Relaxed structures: PrMnSi

Films of PrMnSi with (100) faces were cut to different thicknesses. Each has the bulk's composition, and bare surfaces. The in-plane lattice was held at the bulk's, and all atoms relaxed.

PrMnSi (P4/nmm), spin-polarized, relaxed in r2SCAN (VASP) (doubtful):
{"group": "P4/nmm", "origin": 2, "cell": {"a": 4.234, "c": 7.223}, "sites": [["Mn", "2a", 0.25, 0.75, 0], ["Pr", "2c", 0.25, 0.25, 0.6624], ["Si", "2c", 0.25, 0.25, 0.1987]]}

The (100) surface of PrMnSi (P4/nmm), 3.9 Å film, spin-polarized, relaxed in PBEsol (our DFT code):
6
Lattice="3.9229 0 0 0 7.0014 0 0 0 14.9652" pbc="T T F"
Pr 1.961 2.326 6.375
Si 1.961 5.516 6.611
Mn 0 6.843 6.626
Mn 1.961 0.158 8.339
Si 0 1.486 8.355
Pr 0 4.676 8.59
